Relaxed structures: PdCu3

In PdCu3, every Cu atom was replaced by Ag, Pt or Au. Each began in the structure of PdCu3, and the atoms and the lattice relaxed within its symmetry.

PdCu3 (I4/mmm), relaxed in N12 (VASP):
{"group": "I4/mmm", "cell": {"a": 3.713, "c": 7.238}, "sites": [["Cu", "2b", 0, 0, 0.5], ["Cu", "4d", 0, 0.5, 0.25], ["Pd", "2a", 0, 0, 0]]}

PdAg3 (I4/mmm), relaxed in HSE06 (our DFT code):
{"group": "I4/mmm", "cell": {"a": 4.121, "c": 7.97}, "sites": [["Ag", "2b", 0, 0, 0.5], ["Ag", "4d", 0, 0.5, 0.25], ["Pd", "2a", 0, 0, 0]]}

PdPt3 (I4/mmm), relaxed in r2SCAN (our DFT code):
{"group": "I4/mmm", "cell": {"a": 3.936, "c": 7.826}, "sites": [["Pd", "2a", 0, 0, 0], ["Pt", "2b", 0, 0, 0.5], ["Pt", "4d", 0, 0.5, 0.25]]}

PdPt3 (I4/mmm), relaxed in PBEsol (our DFT code):
{"group": "I4/mmm", "cell": {"a": 3.91, "c": 7.784}, "sites": [["Pd", "2a", 0, 0, 0], ["Pt", "2b", 0, 0, 0.5], ["Pt", "4d", 0, 0.5, 0.25]]}

PdPt3 (I4/mmm), relaxed in r2SCAN+SOC (our DFT code):
{"group": "I4/mmm", "cell": {"a": 3.931, "c": 7.847}, "sites": [["Pd", "2a", 0, 0, 0], ["Pt", "2b", 0, 0, 0.5], ["Pt", "4d", 0, 0.5, 0.25]]}

PdPt3 (I4/mmm), relaxed in HSE06 (our DFT code):
{"group": "I4/mmm", "cell": {"a": 3.976, "c": 7.598}, "sites": [["Pd", "2a", 0, 0, 0], ["Pt", "2b", 0, 0, 0.5], ["Pt", "4d", 0, 0.5, 0.25]]}

PdAu3 (I4/mmm), relaxed in N12 (VASP):
{"group": "I4/mmm", "cell": {"a": 4.09, "c": 7.953}, "sites": [["Au", "2b", 0, 0, 0.5], ["Au", "4d", 0, 0.5, 0.25], ["Pd", "2a", 0, 0, 0]]}

PdPt3 (I4/mmm), held on the lattice of PdCu3, relaxed in r2SCAN (our DFT code):
{"group": "I4/mmm", "cell": {"a": 3.71, "c": 7.203}, "sites": [["Pd", "2a", 0, 0, 0], ["Pt", "2b", 0, 0, 0.5], ["Pt", "4d", 0, 0.5, 0.25]]}

PdPt3 (I4/mmm), held on the lattice of PdCu3, relaxed in PBEsol (our DFT code):
{"group": "I4/mmm", "cell": {"a": 3.691, "c": 7.168}, "sites": [["Pd", "2a", 0, 0, 0], ["Pt", "2b", 0, 0, 0.5], ["Pt", "4d", 0, 0.5, 0.25]]}

PdPt3 (I4/mmm), held on the lattice of PdCu3, relaxed in r2SCAN+SOC (our DFT code):
{"group": "I4/mmm", "cell": {"a": 3.709, "c": 7.204}, "sites": [["Pd", "2a", 0, 0, 0], ["Pt", "2b", 0, 0, 0.5], ["Pt", "4d", 0, 0.5, 0.25]]}

PdPt3 (I4/mmm), held on the lattice of PdCu3, relaxed in HSE06 (our DFT code):
{"group": "I4/mmm", "cell": {"a": 3.762, "c": 7.238}, "sites": [["Pd", "2a", 0, 0, 0], ["Pt", "2b", 0, 0, 0.5], ["Pt", "4d", 0, 0.5, 0.25]]}
